Relaxed structures: InAlSe3

The amount of As in a sheet of InAlSe3 was varied, by putting it in place of one Se atom (next to 3 Al) in cells of 60, 35 and 20 atoms. In each cell the atoms and the in-plane lattice relaxed.

A sheet of InAlSe3, relaxed in r2SCAN:
5
Lattice="1.9653 3.404 0 -3.9306 0 0 0 0 19.515" pbc="T T F"
Se 0.786 1.815 6.529
Al -1.179 2.95 7.562
Se -1.179 2.95 9.861
In -1.179 0.681 11.605
Se 0.786 1.815 12.957

As substituting for Se (next to 3 Al) in a sheet of InAlSe3, 2.78% As, relaxed in r2SCAN:
60
Lattice="0 13.5684 0 -11.7506 -6.7842 0 0 0 19.515" pbc="T T F"
As -10.967 -4.975 6.318
Se -9.005 -1.566 6.551
Se -5.107 -1.592 6.556
Se -10.967 1.826 6.556
Se -7.05 1.809 6.559
Se -3.15 1.804 6.551
Se -8.996 5.189 6.551
Se -5.077 5.193 6.556
Se -1.179 5.218 6.551
Se -7.033 8.588 6.551
Se -3.133 8.593 6.559
Se -1.188 11.973 6.551
Al -9.124 -3.911 7.494
Al -10.967 -0.451 7.549
Al -3.135 -0.453 7.549
Al -1.06 2.873 7.494
Al -7.049 6.331 7.549
Al -10.967 6.465 7.494
Al -7.067 -0.456 7.57
Al -5.08 2.927 7.57
Al -9.004 2.957 7.57
Al -3.116 6.328 7.57
Al -5.104 9.711 7.57
Al -1.18 9.741 7.57
Se -8.987 -3.832 9.841
Se -1.197 2.952 9.841
Se -10.967 6.307 9.841
Se -3.144 -0.458 9.868
Se -10.967 -0.44 9.868
Se -7.045 -0.446 9.886
Se -9.006 2.932 9.886
Se -5.1 2.941 9.886
Se -7.04 6.326 9.868
Se -3.139 6.338 9.886
Se -5.084 9.725 9.886
Se -1.178 9.717 9.886
In -10.967 -2.736 11.528
In -1.156 0.69 11.528
In -9.028 7.474 11.528
In -7.062 -2.721 11.587
In -9.01 0.673 11.606
In -5.087 0.68 11.606
In -10.967 4.084 11.587
In -7.054 4.074 11.606
In -3.122 4.064 11.587
In -5.097 7.464 11.606
In -1.173 7.458 11.606
In -3.13 10.859 11.606
Se -10.967 -4.975 12.964
Se -9.03 -1.597 12.975
Se -5.103 -1.589 12.989
Se -10.967 1.822 12.989
Se -7.05 1.809 12.997
Se -3.111 1.798 12.975
Se -9.01 5.226 12.975
Se -5.081 5.195 12.989
Se -1.154 5.188 12.975
Se -7.073 8.582 12.975
Se -3.133 8.593 12.997
Se -1.174 12.01 12.975

As substituting for Se (next to 3 Al) in a sheet of InAlSe3, 2.78% As, relaxed in PBEsol:
60
Lattice="0 13.4726 0 -11.6676 -6.7363 0 0 0 19.515" pbc="T T F"
As -10.89 -4.94 6.275
Se -8.939 -1.557 6.529
Se -5.07 -1.58 6.534
Se -10.89 1.813 6.534
Se -7.001 1.796 6.539
Se -3.127 1.794 6.529
Se -8.935 5.152 6.529
Se -5.042 5.156 6.534
Se -1.173 5.179 6.529
Se -6.985 8.53 6.529
Se -3.111 8.533 6.539
Se -1.177 11.888 6.529
Al -9.064 -3.886 7.496
Al -1.048 2.85 7.496
Al -10.89 6.425 7.496
Al -7.016 -0.453 7.58
Al -10.89 -0.449 7.555
Al -3.111 -0.449 7.555
Al -8.941 2.935 7.58
Al -5.045 2.907 7.58
Al -7.001 6.287 7.555
Al -3.096 6.283 7.58
Al -5.067 9.644 7.58
Al -1.171 9.671 7.58
Se -8.919 -3.802 9.847
Se -1.193 2.934 9.847
Se -10.89 6.257 9.847
Se -3.124 -0.456 9.881
Se -10.89 -0.435 9.881
Se -6.994 -0.444 9.903
Se -8.943 2.911 9.903
Se -5.064 2.922 9.903
Se -6.988 6.28 9.881
Se -3.118 6.293 9.903
Se -1.169 9.647 9.903
Se -5.048 9.658 9.903
In -10.89 -2.719 11.514
In -1.145 0.686 11.514
In -8.967 7.422 11.514
In -7.011 -2.7 11.59
In -8.946 0.667 11.604
In -5.05 0.676 11.604
In -7.006 4.046 11.604
In -3.101 4.036 11.59
In -10.89 4.053 11.59
In -5.062 7.412 11.604
In -1.166 7.404 11.604
In -3.106 10.782 11.604
Se -10.89 -4.94 12.965
Se -8.971 -1.589 12.98
Se -5.065 -1.577 12.999
Se -10.89 1.807 12.999
Se -7.001 1.796 13.007
Se -3.083 1.782 12.98
Se -1.141 5.147 12.98
Se -8.947 5.196 12.98
Se -5.047 5.159 12.999
Se -7.029 8.519 12.98
Se -3.111 8.533 13.007
Se -1.165 11.932 12.98

As substituting for Se (next to 3 Al) in a sheet of InAlSe3, 4.76% As, spin-polarized, relaxed in r2SCAN:
35
Lattice="-1.9554 10.1604 0 -7.8215 -6.7736 0 0 0 19.515" pbc="T T F"
As -7.039 -4.967 6.345
Se -5.079 -1.577 6.566
Se -7.039 1.8 6.566
Se -3.134 1.809 6.566
Se -5.066 5.187 6.575
Se -1.177 5.211 6.575
Se -3.142 8.567 6.575
Al -5.189 -3.906 7.503
Al -1.062 2.878 7.503
Al -9.001 3.06 7.503
Al -7.034 -0.446 7.55
Al -3.136 -0.449 7.55
Al -5.082 2.928 7.55
Al -3.129 6.322 7.572
Se -5.062 -3.827 9.863
Se -3.134 -0.451 9.882
Se -7.036 -0.447 9.882
Se -8.995 2.911 9.863
Se -5.081 2.93 9.882
Se -1.194 2.948 9.863
Se -3.129 6.322 9.902
In -7.042 -2.726 11.538
In -1.157 0.684 11.538
In -7.053 4.075 11.538
In -3.134 -2.713 11.596
In -8.995 0.684 11.596
In -5.084 0.677 11.598
In -3.123 4.061 11.596
Se -7.039 -4.967 12.989
Se -5.103 -1.589 12.994
Se -7.037 1.827 12.994
Se -3.112 1.794 12.994
Se -5.095 5.18 12.996
Se -1.157 5.19 12.996
Se -3.134 8.596 12.996

As substituting for Se (next to 3 Al) in a sheet of InAlSe3, 4.76% As, spin-polarized, relaxed in PBEsol:
35
Lattice="-1.9412 10.0869 0 -7.7649 -6.7246 0 0 0 19.515" pbc="T T F"
As -6.988 -4.931 6.301
Se -5.041 -1.569 6.543
Se -6.991 1.788 6.543
Se -3.109 1.798 6.543
Se -5.031 5.152 6.554
Se -1.17 5.172 6.554
Se -3.117 8.505 6.554
Al -5.157 -3.881 7.508
Al -1.048 2.854 7.508
Al -8.936 3.045 7.508
Al -6.982 -0.445 7.557
Al -3.112 -0.444 7.557
Al -5.047 2.906 7.557
Al -3.106 6.276 7.584
Se -5.022 -3.796 9.871
Se -3.114 -0.451 9.896
Se -6.987 -0.44 9.896
Se -8.93 2.885 9.871
Se -5.041 2.909 9.896
Se -1.19 2.929 9.871
Se -3.106 6.276 9.92
In -6.991 -2.71 11.529
In -1.146 0.68 11.529
In -7.005 4.047 11.529
In -3.109 -2.691 11.602
In -8.929 0.676 11.602
In -5.047 0.672 11.595
In -3.103 4.032 11.602
Se -6.988 -4.931 12.995
Se -5.072 -1.579 13.001
Se -6.985 1.82 13.001
Se -3.085 1.777 13.001
Se -5.065 5.141 13.005
Se -1.143 5.148 13.005
Se -3.11 8.54 13.005

As substituting for Se (next to 3 Al) in a sheet of InAlSe3, 8.33% As, spin-polarized, relaxed in r2SCAN:
20
Lattice="3.9032 6.7605 0 -7.8064 0 0 0 0 19.515" pbc="T T F"
As 0.781 1.803 6.374
Se -3.123 1.815 6.602
Se -1.181 5.177 6.602
Se 2.743 5.177 6.602
Al -5.177 2.87 7.502
Al -1.068 2.87 7.502
Al 0.781 6.31 7.516
Al -3.123 6.429 7.502
Se -5.059 2.938 9.891
Se -1.186 2.938 9.891
Se -3.123 6.293 9.891
Se 0.781 6.31 9.877
In -5.084 0.682 11.549
In -1.161 0.682 11.549
In 0.781 4.045 11.549
In -3.123 4.056 11.598
Se -3.123 1.785 13.012
Se 0.781 1.803 13.021
Se -1.156 5.192 13.012
Se 2.717 5.192 13.012

As substituting for Se (next to 3 Al) in a sheet of InAlSe3, 8.33% As, spin-polarized, relaxed in PBEsol:
20
Lattice="3.8753 6.7122 0 -7.7506 0 0 0 0 19.515" pbc="T T F"
As 0.775 1.79 6.333
Se -3.1 1.806 6.581
Se -1.177 5.138 6.581
Se 2.727 5.138 6.581
Al -5.147 2.846 7.511
Al -1.054 2.846 7.511
Al 0.775 6.265 7.52
Al -3.1 6.39 7.511
Se -5.016 2.921 9.901
Se -1.184 2.921 9.901
Se -3.1 6.24 9.901
Se 0.775 6.265 9.886
In -5.05 0.678 11.544
In -1.151 0.678 11.544
In 0.775 4.014 11.544
In -3.1 4.027 11.619
Se -3.1 1.764 13.019
Se 0.775 1.79 13.027
Se -1.14 5.159 13.019
Se 2.691 5.159 13.019
